Monoclinic YPtSiGe from first principles

This crystal was built from YPtSi2 (Cmcm) by making a 2 + 2 superlattice of Si and Ge (001) planes (on the ordered crystal's own axes), then rearranging the Ge and Si atoms into a pattern of space group Cm.

We optimised the atoms and lattice with plane-wave r2SCAN in VASP, keeping the symmetry. For comparison we relaxed it with the machine-learned potential MACE-MPA-0.

Computing times, on virtual CPUs of a shared Intel Xeon server
Method | k-points | One run
r2SCAN (VASP) | 7×4×7 | not given
r2SCAN (GPAW) | 7×4×7 | 21 min on 8 CPUs
SCAN+rVV10 (VASP) | 7×4×7 | not given
MACE-MPA-0 | n/a | under 1 s on 1 CPU
One run is the wall time to compute the 16-atom cell from scratch, at fixed geometry with those k-points, plus any analysis of its bands, orbitals and charges, which differs between methods.

The density of states is a broadened average over interpolated bands, and can be 20% or more from the value at the Fermi level itself.

The crystal is monoclinic (Cm). Its primitive cell in POSCAR format:
YPtSiGe
1.0
-0.9781 4.0133 0
0.0023 0.0006 8.5054
7.8313 4.0344 -0.0036
Ge Si Y Pt
4 4 4 4
Direct
0.5312 0.3746 0.9375
0.4648 0.1117 0.0704
0.2511 0.3701 0.4978
0.2497 0.8664 0.5007
0.5335 0.862 0.933
0.463 0.6248 0.074
0.7456 0.1173 0.5089
0.7469 0.6193 0.5061
0.8941 0.3691 0.2118
0.8965 0.8672 0.2071
0.1029 0.1175 0.7942
0.1002 0.6192 0.7995
0.674 0.3692 0.6519
0.6705 0.8673 0.659
0.3218 0.1173 0.3565
0.3259 0.6192 0.3481

At 0 K, MACE-MPA-0 finds no imaginary vibration in a supercell of 32 atoms. In r2SCAN another ordering, of space group Cmcm, lies 56 meV/atom lower.

Formation energy (eV/atom): r2SCAN gives −0.963, MACE-MPA-0 gives −0.880
Volume per atom (Å³): r2SCAN gives 18.81, MACE-MPA-0 gives 19.26
Bulk modulus (GPa): MACE-MPA-0 gives 109
Density of states within 0.4 eV of E_F (states/eV per atom): r2SCAN gives 0.29

It has no band gap in r2SCAN.